Computed properties of Sr2Cd2In6O12Te (Fmm2)

Sr2Cd2In6O12Te was modelled from Sr4Al6O12Te (I-43m) by replacing Al by In, then replacing 50% of the Sr by Cd in an ordered pattern.

We optimised the atoms and lattice with plane-wave r2SCAN in our DFT code, keeping the symmetry. We then ran the hybrid HSE06 (VASP) on the result. For comparison we relaxed it with PBEsol (our DFT code).

Computing times, on virtual CPUs of a shared Intel Xeon server
Method | k-points | One run
r2SCAN (our DFT code) | 3×3×3 | 2.4 min on 2 CPUs
PBEsol (our DFT code) | 3×3×3 | 91 s on 1 CPU
r2SCAN+D3(BJ)-ATM (our DFT code) | 3×3×3 | 1.8 min on 2 CPUs
TM (VASP) | 3×3×3 | not given
HSE06 (VASP) | 2×2×2 | not given
DSH (our DFT code) | 2×2×2 | 2.8 min on 2 CPUs
One run is the wall time to compute the 23-atom cell from scratch, at fixed geometry with those k-points, plus any analysis of its bands, orbitals and charges, which differs between methods. One run of DSH (our DFT code) leaves out the run for its permittivity.

Spin-orbit coupling is left out of the properties listed below, though the crystal holds Te.

Band gap (eV): r2SCAN gives 1.29, HSE06 gives 1.92, PBEsol gives 0.88
Formation energy (eV/atom): r2SCAN gives −1.696, PBEsol gives −1.512
Volume per atom (Å³): r2SCAN gives 21.59, PBEsol gives 21.38
Bulk modulus (GPa): PBEsol gives 62
Harmonic-mean electron mass (m_e): r2SCAN gives 0.298, PBEsol gives 0.270

In r2SCAN the gap is nearly direct; the valence edge is mainly Te p. The hybrid DSH in our DFT code disagrees on the band gap, giving 2.95 eV.

At 0 K, r2SCAN finds no imaginary vibration at the zone centre.

{"space_group": "Fmm2 (No. 42)", "abc_angstrom": [13.847, 14.064, 10.201], "angles": [90, 90, 90], "sites": [["O", "16e", 0.2251, 0.1248, 0.3527], ["O", "16e", 0.1311, 0.2677, 0.1388], ["O", "8d", 0.3402, 0, 0.1066], ["O", "8c", 0, 0.1308, 0.4113], ["In", "8b", 0.25, 0.25, 0.2549], ["In", "16e", 0.3705, 0.1229, 0.0079], ["Cd", "8d", 0.3214, 0, 0.321], ["Sr", "8c", 0, 0.1658, 0.1822], ["Te", "4a", 0, 0, 0.9502]]}